Relaxed structures: CsGdS2

One point defect at a time was put into CsGdS2: Cs vacancy; Gd vacancy; Gd interstitial. The perfect cell has 28 atoms. Its lattice was held, and the atoms relaxed.

A neutral Cs vacancy in CsGdS2 (R-3m), 28-atom cell, spin-polarized, relaxed in PBEsol:
{"group": "R-3", "cell": {"a": 10.798, "c": 23.772}, "sites": [["Cs", "18f", 0.0571, 0.8059, 0.6667], ["Gd", "3b", 0, 0, 0.5], ["Gd", "18f", 0.0473, 0.81, 0.1663], ["S", "6c", 0, 0, 0.2286], ["S", "18f", 0.0474, 0.8085, 0.8929], ["S", "18f", 0.0486, 0.8108, 0.4386]]}

A neutral Cs vacancy in CsGdS2 (R-3m), 28-atom cell, spin-polarized, relaxed in r2SCAN:
{"group": "R-3", "cell": {"a": 10.938, "c": 24.203}, "sites": [["Cs", "18f", 0.0572, 0.2512, 0.6667], ["Gd", "3b", 0, 0, 0.5], ["Gd", "18f", 0.0473, 0.2374, 0.1662], ["S", "6c", 0, 0, 0.2281], ["S", "18f", 0.0475, 0.2388, 0.8925], ["S", "18f", 0.0486, 0.2378, 0.4391]]}

A neutral Gd vacancy in CsGdS2 (R-3m), 28-atom cell, spin-polarized, relaxed in PBEsol:
{"group": "R-3", "cell": {"a": 10.798, "c": 23.772}, "sites": [["Cs", "3b", 0, 0, 0.5], ["Cs", "18f", 0.053, 0.821, 0.1624], ["Gd", "18f", 0.047, 0.8085, 0.6663], ["S", "6c", 0, 0, 0.2725], ["S", "18f", 0.0467, 0.8089, 0.3954], ["S", "18f", 0.0547, 0.7888, 0.9362]]}

A neutral Gd vacancy in CsGdS2 (R-3m), 28-atom cell, spin-polarized, relaxed in r2SCAN:
{"group": "R-3", "cell": {"a": 10.938, "c": 24.203}, "sites": [["Cs", "3a", 0, 0, 0], ["Cs", "18f", 0.0507, 0.2352, 0.6634], ["Gd", "18f", 0.0453, 0.2354, 0.1666], ["S", "6c", 0, 0, 0.2286], ["S", "18f", 0.0474, 0.2379, 0.8951], ["S", "18f", 0.0515, 0.2553, 0.4384]]}

A neutral Gd interstitial in CsGdS2 (R-3m), 28-atom cell, spin-polarized, relaxed in PBEsol:
{"group": "R3", "cell": {"a": 10.798, "c": 23.772}, "sites": [["Cs", "3a", 0, 0, 0.8555], ["Cs", "9b", 0.0406, 0.6029, 0.1968], ["Cs", "9b", 0.1301, 0.4282, 0.8564], ["Gd", "3a", 0, 0, 0.3456], ["Gd", "3a", 0, 0, 0.4821], ["Gd", "9b", 0.044, 0.8084, 0.0268], ["Gd", "9b", 0.1467, 0.4303, 0.3525], ["S", "3a", 0, 0, 0.0889], ["S", "3a", 0, 0, 0.6133], ["S", "9b", 0.0419, 0.8033, 0.2942], ["S", "9b", 0.0501, 0.8183, 0.7495], ["S", "9b", 0.143, 0.435, 0.6311], ["S", "9b", 0.1499, 0.4411, 0.088]]}

A neutral Gd interstitial in CsGdS2 (R-3m), 28-atom cell, spin-polarized, relaxed in r2SCAN:
{"group": "R3", "cell": {"a": 10.938, "c": 24.203}, "sites": [["Cs", "3a", 0, 0, 0.572], ["Cs", "9b", 0.038, 0.2373, 0.2386], ["Cs", "9b", 0.1163, 0.7275, 0.5647], ["Gd", "3a", 0, 0, 0.0835], ["Gd", "3a", 0, 0, 0.9599], ["Gd", "9b", 0.0485, 0.2359, 0.74], ["Gd", "9b", 0.1423, 0.7122, 0.0695], ["S", "3a", 0, 0, 0.3416], ["S", "3a", 0, 0, 0.8045], ["S", "9b", 0.0428, 0.2338, 0.464], ["S", "9b", 0.0463, 0.239, 0.0102], ["S", "9b", 0.1356, 0.7124, 0.8004], ["S", "9b", 0.1468, 0.7152, 0.3446]]}
